Relaxed structures: Li2GaAlO4

In Li2GaAlO4, one Ga atom in 4 was replaced by Si or Sn. All runs used one cell of 32 atoms, in which the atoms and the lattice relaxed.

Si substituting for Ga in Li2GaAlO4 (C2221), 1 in 4, relaxed in PBE (VASP):
32
Lattice="-5.264 -5.3138 -0.0111 -5.3364 5.2865 0 5.2937 0.007 -6.3752" pbc="T T T"
O -1.525 -3.444 -6.307
Al -1.728 3.537 -6.342
O -1.457 1.726 -6.132
O -1.1 -0.741 -4.963
O -1.091 4.346 -4.909
Ga -0.917 -4.366 -4.791
Li -4.332 -0.983 -4.791
Li 1.031 -1.031 -4.786
Si -0.932 0.913 -4.786
O -4.366 1.04 -4.663
O 0.721 1.097 -4.608
O -1.749 1.431 -3.439
O -1.844 -3.766 -3.276
Al -3.62 -3.589 -3.173
Li -1.722 -1.693 -3.178
Al -3.563 1.684 -3.229
Li -1.689 3.735 -3.184
O -3.736 -1.813 -3.146
O -3.675 3.467 -3.138
O -4.263 -4.386 -1.731
O -4.151 0.944 -1.726
Ga -4.32 -0.949 -1.589
Li -1.006 0.938 -1.573
Li -6.251 0.981 -1.623
Ga -4.395 4.312 -1.607
O -0.95 -1.162 -1.47
O -6.222 -1.026 -1.476
O -3.469 -1.661 -0.057
O -8.79 -1.578 -0.061
Li -3.718 -3.65 -0.012
Al -7.012 -1.677 -0.034
Li -3.627 1.721 -0.018

Sn substituting for Ga in Li2GaAlO4 (C2221), 1 in 4, spin-polarized, relaxed in PBE (VASP):
32
Lattice="-5.2893 -5.3392 0.0204 -5.4429 5.392 0 5.3782 -0.0141 -6.4258" pbc="T T T"
O -1.52 -3.564 -6.33
O -1.157 4.435 -4.964
O -1.009 -1.101 -4.937
Ga -0.869 -4.41 -4.802
Li -4.331 -0.981 -4.802
Li 1.059 -1.031 -4.812
Sn -0.983 0.992 -4.812
O 1.109 1.037 -4.687
O -4.427 1.133 -4.659
O -1.722 -3.767 -3.273
Al -3.5 -3.607 -3.172
Li -1.6 -1.736 -3.173
Al -3.727 1.79 -3.151
Li -1.808 3.717 -3.188
O -3.735 -1.826 -3.103
O -1.941 1.685 -3.097
O -3.894 3.571 -3.102
O -4.187 -4.386 -1.728
O -4.37 0.953 -1.727
Ga -4.429 -0.93 -1.617
Li -6.381 1.004 -1.627
Li -0.981 1.012 -1.571
Ga -4.472 4.47 -1.581
O -0.911 -0.998 -1.47
O -6.303 -1.079 -1.45
O -8.858 -1.555 -0.074
O -3.525 -1.499 -0.095
O -7.063 1.957 -0.1
Li -3.65 -3.586 -0.01
Al -7.076 -1.773 -0.005
Al -1.742 -1.65 -0.047
Li -3.639 1.649 -0.025
